Monoclinic Na2Mn2B2O7 from first principles

The starting structure is that of Na2Al2B2O7 (Cc), with Al replaced by Mn.

VASP relaxed the atoms and the lattice in PBE+U, with PBE PAW potentials (B, O, Na_pv, Mn_pv), a 520 eV cutoff, Gaussian smearing of 0.05 eV, U = 3.9 eV on Mn d and 5×5×2 k-points along the computed cell's own vectors. r2SCAN was run once at that geometry, with no U, from the same starting spins. The spins are collinear and spin–orbit coupling is left out, so no moment has an orbital part. An atom's moment is the part within a sphere round it, so the atoms' moments needn't add up to the cell's. In a test, such moments on V to Ni lay typically 0.2 to 0.4 μB from measured ordered moments. In a test, a search of spin orders like the one below ended with antiparallel spins for three in four known antiferromagnets, and with parallel ones for seven in eight ferromagnets.

Computing times, on virtual CPUs of a shared Intel Xeon server
Method | k-points | Work | Runs | Total CPU time
PBE+U (VASP) | 5×5×2 | 1 cell of 26 atoms, relaxed | 5 | 2.2 h
r2SCAN (VASP) | 5×5×2 | 1 cell of 26 atoms, fixed geometry | 1 | 67 min
A total includes any relaxation, mostly from another method's geometry, and further runs for band edges, spin states, other properties or references, whose cells and meshes can differ.

The PBE+U formation energy is against the pure elements, each relaxed by the same method but with no U on Mn. It includes the fitted corrections of Wang et al. (2021) that the Materials Project uses: −0.687 eV for each O and −1.668 eV for each Mn. In a test on known compounds, such values lay typically 0.05 eV per atom from measured enthalpies, and over 0.18 in one case of ten. It doesn't show whether the crystal is stable against other compounds.

The crystal is monoclinic (Cc). Its 26-atom cell in JSON:
{"lattice_angstrom": [[2.6306, -4.1046, 0.0271], [2.6306, 4.1046, 0.0271], [0.1514, 0.0, 15.0745]], "species": ["B", "B", "B", "B", "O", "O", "O", "O", "O", "O", "O", "O", "O", "O", "O", "O", "O", "O", "Na", "Na", "Na", "Na", "Mn", "Mn", "Mn", "Mn"], "fractional": [[0.7253, 0.3815, 0.6139], [0.3815, 0.7253, 0.1139], [0.2444, 0.6767, 0.3918], [0.6767, 0.2444, 0.8918], [0.1385, 0.6284, 0.7522], [0.6284, 0.1385, 0.2522], [0.2782, 0.4117, 0.3877], [0.9735, 0.6863, 0.3644], [0.459, 0.9368, 0.4278], [0.6863, 0.9735, 0.8644], [0.4117, 0.2782, 0.8877], [0.9368, 0.459, 0.9278], [0.6998, 0.6528, 0.6025], [0.9983, 0.3671, 0.5923], [0.4826, 0.1302, 0.6461], [0.3671, 0.9983, 0.0923], [0.6528, 0.6998, 0.1025], [0.1302, 0.4826, 0.1461], [0.9662, 0.004, 0.4872], [0.004, 0.9662, 0.9872], [0.0113, 0.0506, 0.733], [0.0506, 0.0113, 0.233], [0.7032, 0.3369, 0.1398], [0.3369, 0.7032, 0.6398], [0.3137, 0.6192, 0.8613], [0.6192, 0.3137, 0.3613]]}

Spin moments in μB, in the same order of atoms:
PBE+U: 0.02 0.02 0.03 0.03 −0.06 −0.06 −0.01 −0.03 −0.02 −0.03 −0.01 −0.02 0.00 −0.01 −0.03 −0.01 0.00 −0.03 0.00 0.00 0.00 0.00 3.89 3.89 3.88 3.88
r2SCAN: 0.02 0.02 0.03 0.03 0.02 0.02 0.02 0.01 0.01 0.01 0.02 0.01 0.04 0.02 0.00 0.02 0.04 0.00 0.00 0.00 0.00 0.00 3.73 3.73 3.70 3.70

Net spin moment of the 26-atom cell: PBE+U gives 16.00 μB, r2SCAN gives 16.00 μB
Formation energy: PBE+U gives −2.278 eV/atom
Volume: PBE+U gives 12.52 Å³ per atom

In PBE+U the state given has parallel spins, and a gap at the computed k-points. Its spins started with sizes of 5 μB on Mn. The crystal was first relaxed from a start with parallel spins, and two other patterns of signs were then tried at that geometry. The first state is the one given. The nearest other had antiparallel spins that cancel, and lay within 1 meV per atom of Mn of it, above or below. So small a difference leaves the true order open. The relaxation kept the symmetry of the atoms and their starting spins. Any distortions of under 0.02 Å were then averaged out.